Relaxed structures: TlS

In TlS, every Tl atom was replaced by Ga or In. Each began in the structure of TlS, and the atoms and the lattice relaxed within its symmetry.

GaS (I4/mcm), unstable to distortion according to a learned potential, relaxed in LDA (VASP):
{"group": "I4/mcm", "cell": {"a": 7.227, "c": 5.896}, "sites": [["Ga", "4a", 0, 0, 0.25], ["Ga", "4b", 0, 0.5, 0.25], ["S", "8h", 0.1702, 0.3298, 0.5]]}

InS (I4/mcm), unstable to distortion according to a learned potential, relaxed in LDA (VASP):
{"group": "I4/mcm", "cell": {"a": 7.573, "c": 6.479}, "sites": [["In", "4a", 0, 0, 0.25], ["In", "4b", 0, 0.5, 0.25], ["S", "8h", 0.1748, 0.3252, 0]]}
